Relaxed structures: Zr2PdSi2

In Zr2PdSi2, every Pd atom was replaced by Co, Ni or Ru. Each began in the structure of Zr2PdSi2, and the atoms and the lattice relaxed within its symmetry.

Zr2PdSi2 (Immm), relaxed in BEEF-vdW (VASP):
{"group": "Immm", "cell": {"a": 3.842, "b": 5.438, "c": 8.227}, "sites": [["Pd", "2b", 0, 0.5, 0.5], ["Si", "4g", 0, 0.2823, 0], ["Zr", "4i", 0, 0, 0.2964]]}

Zr2PdSi2 (Immm), relaxed in r2SCAN+rVV10 (our DFT code):
{"group": "Immm", "cell": {"a": 3.802, "b": 5.392, "c": 8.228}, "sites": [["Pd", "2b", 0, 0.5, 0.5], ["Si", "4g", 0, 0.2805, 0], ["Zr", "4i", 0, 0, 0.2962]]}

Zr2PdSi2 (Immm), relaxed in HSE06 (our DFT code):
{"group": "Immm", "cell": {"a": 3.794, "b": 5.403, "c": 8.229}, "sites": [["Pd", "2b", 0, 0.5, 0.5], ["Si", "4g", 0, 0.2804, 0], ["Zr", "4i", 0, 0, 0.2965]]}

Zr2CoSi2 (Immm), relaxed in BEEF-vdW (VASP):
{"group": "Immm", "cell": {"a": 3.69, "b": 5.22, "c": 8.293}, "sites": [["Co", "2b", 0, 0.5, 0.5], ["Si", "4g", 0, 0.2622, 0], ["Zr", "4i", 0, 0, 0.2937]]}

Zr2CoSi2 (Immm), relaxed in r2SCAN+rVV10 (our DFT code):
{"group": "Immm", "cell": {"a": 3.665, "b": 5.177, "c": 8.279}, "sites": [["Co", "2b", 0, 0.5, 0.5], ["Si", "4g", 0, 0.2593, 0], ["Zr", "4i", 0, 0, 0.2939]]}

Zr2CoSi2 (Immm), relaxed in HSE06 (our DFT code):
{"group": "Immm", "cell": {"a": 3.643, "b": 5.186, "c": 8.28}, "sites": [["Co", "2b", 0, 0.5, 0.5], ["Si", "4g", 0, 0.2587, 0], ["Zr", "4i", 0, 0, 0.2936]]}

Zr2NiSi2 (Immm), relaxed in BEEF-vdW (VASP):
{"group": "Immm", "cell": {"a": 3.708, "b": 5.252, "c": 8.282}, "sites": [["Ni", "2b", 0, 0.5, 0.5], ["Si", "4g", 0, 0.268, 0], ["Zr", "4i", 0, 0, 0.295]]}

Zr2NiSi2 (Immm), relaxed in r2SCAN+rVV10 (our DFT code):
{"group": "Immm", "cell": {"a": 3.672, "b": 5.211, "c": 8.276}, "sites": [["Ni", "2b", 0, 0.5, 0.5], ["Si", "4g", 0, 0.265, 0], ["Zr", "4i", 0, 0, 0.2949]]}

Zr2NiSi2 (Immm), relaxed in HSE06 (our DFT code):
{"group": "Immm", "cell": {"a": 3.651, "b": 5.239, "c": 8.288}, "sites": [["Ni", "2b", 0, 0.5, 0.5], ["Si", "4g", 0, 0.2646, 0], ["Zr", "4i", 0, 0, 0.2946]]}

Zr2RuSi2 (Immm), relaxed in BEEF-vdW (VASP):
{"group": "Immm", "cell": {"a": 3.842, "b": 5.319, "c": 8.247}, "sites": [["Ru", "2b", 0, 0.5, 0.5], ["Si", "4g", 0, 0.2739, 0], ["Zr", "4i", 0, 0, 0.2926]]}

Zr2RuSi2 (Immm), relaxed in r2SCAN+rVV10 (our DFT code):
{"group": "Immm", "cell": {"a": 3.827, "b": 5.274, "c": 8.235}, "sites": [["Ru", "2b", 0, 0.5, 0.5], ["Si", "4g", 0, 0.2717, 0], ["Zr", "4i", 0, 0, 0.2931]]}

Zr2RuSi2 (Immm), relaxed in HSE06 (our DFT code):
{"group": "Immm", "cell": {"a": 3.817, "b": 5.262, "c": 8.237}, "sites": [["Ru", "2b", 0, 0.5, 0.5], ["Si", "4g", 0, 0.271, 0], ["Zr", "4i", 0, 0, 0.293]]}

Zr2CoSi2 (Immm), held on the lattice of Zr2PdSi2, relaxed in r2SCAN (our DFT code):
{"group": "Immm", "cell": {"a": 3.81, "b": 5.404, "c": 8.249}, "sites": [["Co", "2b", 0, 0.5, 0.5], ["Si", "4g", 0, 0.2551, 0], ["Zr", "4i", 0, 0, 0.2957]]}

Zr2CoSi2 (Immm), held on the lattice of Zr2PdSi2, relaxed in PBEsol (our DFT code):
{"group": "Immm", "cell": {"a": 3.791, "b": 5.365, "c": 8.181}, "sites": [["Co", "2b", 0, 0.5, 0.5], ["Si", "4g", 0, 0.2571, 0], ["Zr", "4i", 0, 0, 0.2954]]}

Zr2CoSi2 (Immm), held on the lattice of Zr2PdSi2, relaxed in BEEF-vdW (VASP):
{"group": "Immm", "cell": {"a": 3.842, "b": 5.438, "c": 8.227}, "sites": [["Co", "2b", 0, 0.5, 0.5], ["Si", "4g", 0, 0.2597, 0], ["Zr", "4i", 0, 0, 0.2954]]}

Zr2CoSi2 (Immm), held on the lattice of Zr2PdSi2, relaxed in r2SCAN+rVV10 (our DFT code):
{"group": "Immm", "cell": {"a": 3.801, "b": 5.393, "c": 8.229}, "sites": [["Co", "2b", 0, 0.5, 0.5], ["Si", "4g", 0, 0.2556, 0], ["Zr", "4i", 0, 0, 0.2955]]}

Zr2CoSi2 (Immm), held on the lattice of Zr2PdSi2, relaxed in HSE06 (our DFT code):
{"group": "Immm", "cell": {"a": 3.794, "b": 5.405, "c": 8.23}, "sites": [["Co", "2b", 0, 0.5, 0.5], ["Si", "4g", 0, 0.2539, 0], ["Zr", "4i", 0, 0, 0.2955]]}
